Relaxed structures: In2GaAl3P6

In In2GaAl3P6, a fraction x of the In atoms was replaced by Sc. Every composition used one cell of 12 atoms with 2 of these sites, and the atoms and the lattice relaxed.

In2GaAl3P6 (P31m), relaxed in LDA (GPAW):
{"group": "P31m", "cell": {"a": 6.796, "c": 6.447}, "sites": [["Al", "3c", 0, 0.3287, 0.9987], ["Ga", "1a", 0, 0, 0.4964], ["In", "2b", "1/3", "2/3", 0.495], ["P", "1a", 0, 0, 0.1281], ["P", "2b", "1/3", "2/3", 0.1045], ["P", "3c", 0, 0.3172, 0.6335]]}

In2GaAl3P6 (P31m), relaxed in r2SCAN+D3(BJ)-ATM (our DFT code):
{"group": "P31m", "cell": {"a": 6.835, "c": 6.488}, "sites": [["Al", "3c", 0, 0.3281, 0.9983], ["Ga", "1a", 0, 0, 0.4969], ["In", "2b", "1/3", "2/3", 0.4951], ["P", "1a", 0, 0, 0.1301], ["P", "2b", "1/3", "2/3", 0.103], ["P", "3c", 0, 0.3145, 0.6339]]}

In2GaAl3P6 (P31m), relaxed in r2SCAN-L (VASP):
{"group": "P31m", "cell": {"a": 6.847, "c": 6.5}, "sites": [["Al", "3c", 0, 0.3281, 0.9983], ["Ga", "1a", 0, 0, 0.496], ["In", "2b", "1/3", "2/3", 0.4955], ["P", "1a", 0, 0, 0.1289], ["P", "2b", "1/3", "2/3", 0.1022], ["P", "3c", 0, 0.3142, 0.6349]]}

In2GaAl3P6 (P31m), relaxed in r2SCANh (our DFT code):
{"group": "P31m", "cell": {"a": 6.848, "c": 6.499}, "sites": [["Al", "3c", 0, 0.3282, 0.9982], ["Ga", "1a", 0, 0, 0.4971], ["In", "2b", "1/3", "2/3", 0.4953], ["P", "1a", 0, 0, 0.13], ["P", "2b", "1/3", "2/3", 0.1034], ["P", "3c", 0, 0.3148, 0.6336]]}

In2GaAl3P6 (P31m), relaxed in HSE06 (our DFT code):
{"group": "P31m", "cell": {"a": 6.86, "c": 6.505}, "sites": [["Al", "3c", 0, 0.3283, 0.9983], ["Ga", "1a", 0, 0, 0.4972], ["In", "2b", "1/3", "2/3", 0.4956], ["P", "1a", 0, 0, 0.1292], ["P", "2b", "1/3", "2/3", 0.1035], ["P", "3c", 0, 0.3154, 0.6336]]}

ScInGaAl3P6 (P3), relaxed in PBEsol (our DFT code):
{"group": "P3", "cell": {"a": 6.855, "c": 6.489}, "sites": [["Al", "3d", 0.0006, 0.3282, 0.9981], ["Ga", "1a", 0, 0, 0.4957], ["In", "1b", "1/3", "2/3", 0.4947], ["P", "1a", 0, 0, 0.1292], ["P", "1b", "1/3", "2/3", 0.1028], ["P", "1c", "2/3", "1/3", 0.1041], ["P", "3d", 0.0005, 0.3146, 0.6335], ["Sc", "1c", "2/3", "1/3", 0.4986]]}

ScInGaAl3P6 (P3), relaxed in LDA (GPAW):
{"group": "P3", "cell": {"a": 6.806, "c": 6.457}, "sites": [["Al", "3d", 0.0006, 0.3288, 0.9982], ["Ga", "1a", 0, 0, 0.4953], ["In", "1b", "1/3", "2/3", 0.4942], ["P", "1a", 0, 0, 0.1274], ["P", "1b", "1/3", "2/3", 0.104], ["P", "1c", "2/3", "1/3", 0.105], ["P", "3d", 0.0004, 0.317, 0.634], ["Sc", "1c", "2/3", "1/3", 0.4976]]}

ScInGaAl3P6 (P3), relaxed in r2SCAN+D3(BJ)-ATM (our DFT code):
{"group": "P3", "cell": {"a": 6.852, "c": 6.495}, "sites": [["Al", "3d", 0.0007, 0.3282, 0.9978], ["Ga", "1a", 0, 0, 0.4958], ["In", "1b", "1/3", "2/3", 0.4944], ["P", "1a", 0, 0, 0.1293], ["P", "1b", "1/3", "2/3", 0.1025], ["P", "1c", "2/3", "1/3", 0.103], ["P", "3d", 0.0013, 0.3145, 0.6343], ["Sc", "1c", "2/3", "1/3", 0.4987]]}

ScInGaAl3P6 (P3), relaxed in r2SCAN-L (VASP):
{"group": "P3", "cell": {"a": 6.855, "c": 6.51}, "sites": [["Al", "3d", 0.0006, 0.3282, 0.9977], ["Ga", "1a", 0, 0, 0.495], ["In", "1b", "1/3", "2/3", 0.4954], ["P", "1a", 0, 0, 0.1283], ["P", "1b", "1/3", "2/3", 0.1021], ["P", "1c", "2/3", "1/3", 0.1026], ["P", "3d", 0.3143, 0.0004, 0.6354], ["Sc", "1c", "2/3", "1/3", 0.4974]]}

ScInGaAl3P6 (P3), relaxed in r2SCANh (our DFT code):
{"group": "P3", "cell": {"a": 6.868, "c": 6.506}, "sites": [["Al", "3d", 0.0008, 0.3283, 0.9976], ["Ga", "1a", 0, 0, 0.4962], ["In", "1b", "1/3", "2/3", 0.4946], ["P", "1a", 0, 0, 0.1292], ["P", "1b", "1/3", "2/3", 0.1029], ["P", "1c", "2/3", "1/3", 0.1029], ["P", "3d", 0.0018, 0.3148, 0.6341], ["Sc", "1c", "2/3", "1/3", 0.499]]}

ScInGaAl3P6 (P3), relaxed in HSE06 (our DFT code):
{"group": "P3", "cell": {"a": 6.878, "c": 6.514}, "sites": [["Al", "3d", 0.0009, 0.3284, 0.9977], ["Ga", "1a", 0, 0, 0.4963], ["In", "1b", "1/3", "2/3", 0.495], ["P", "1a", 0, 0, 0.1286], ["P", "1b", "1/3", "2/3", 0.1032], ["P", "1c", "2/3", "1/3", 0.1027], ["P", "3d", 0.0015, 0.3153, 0.6341], ["Sc", "1c", "2/3", "1/3", 0.4986]]}

Sc2GaAl3P6 (P31m), relaxed in PBEsol (our DFT code):
{"group": "P31m", "cell": {"a": 6.894, "c": 6.433}, "sites": [["Al", "3c", 0, 0.3293, 0.9979], ["Ga", "1a", 0, 0, 0.4915], ["P", "1a", 0, 0, 0.1233], ["P", "2b", "1/3", "2/3", 0.1048], ["P", "3c", 0, 0.3132, 0.6312], ["Sc", "2b", "1/3", "2/3", 0.5041]]}

Sc2GaAl3P6 (P31m), relaxed in r2SCAN+D3(BJ)-ATM (our DFT code):
{"group": "P31m", "cell": {"a": 6.888, "c": 6.457}, "sites": [["Al", "3c", 0, 0.3288, 0.9975], ["Ga", "1a", 0, 0, 0.4924], ["P", "1a", 0, 0, 0.1248], ["P", "2b", "1/3", "2/3", 0.1034], ["P", "3c", 0, 0.3127, 0.6327], ["Sc", "2b", "1/3", "2/3", 0.5027]]}

Sc2GaAl3P6 (P31m), relaxed in r2SCAN-L (VASP):
{"group": "P31m", "cell": {"a": 6.886, "c": 6.47}, "sites": [["Al", "3c", 0, 0.3289, 0.9973], ["Ga", "1a", 0, 0, 0.4926], ["P", "1a", 0, 0, 0.1242], ["P", "2b", "1/3", "2/3", 0.1034], ["P", "3c", 0, 0.3136, 0.6335], ["Sc", "2b", "1/3", "2/3", 0.502]]}

Sc2GaAl3P6 (P31m), relaxed in r2SCANh (our DFT code):
{"group": "P31m", "cell": {"a": 6.905, "c": 6.474}, "sites": [["Al", "3c", 0, 0.3287, 0.9973], ["Ga", "1a", 0, 0, 0.4929], ["P", "1a", 0, 0, 0.1251], ["P", "2b", "1/3", "2/3", 0.1034], ["P", "3c", 0, 0.3127, 0.6327], ["Sc", "2b", "1/3", "2/3", 0.5027]]}

Sc2GaAl3P6 (P31m), relaxed in HSE06 (our DFT code):
{"group": "P31m", "cell": {"a": 6.913, "c": 6.483}, "sites": [["Al", "3c", 0, 0.3288, 0.9974], ["Ga", "1a", 0, 0, 0.493], ["P", "1a", 0, 0, 0.1246], ["P", "2b", "1/3", "2/3", 0.1036], ["P", "3c", 0, 0.3134, 0.6328], ["Sc", "2b", "1/3", "2/3", 0.5024]]}

Sc2GaAl3P6 (P31m), relaxed in LDA (CP2K):
{"group": "P31m", "cell": {"a": 6.834, "c": 6.403}, "sites": [["Al", "3c", 0, 0.3295, 0.9977], ["Ga", "1a", 0, 0, 0.491], ["P", "1a", 0, 0, 0.1231], ["P", "2b", "1/3", "2/3", 0.1052], ["P", "3c", 0, 0.3138, 0.632], ["Sc", "2b", "1/3", "2/3", 0.5031]]}
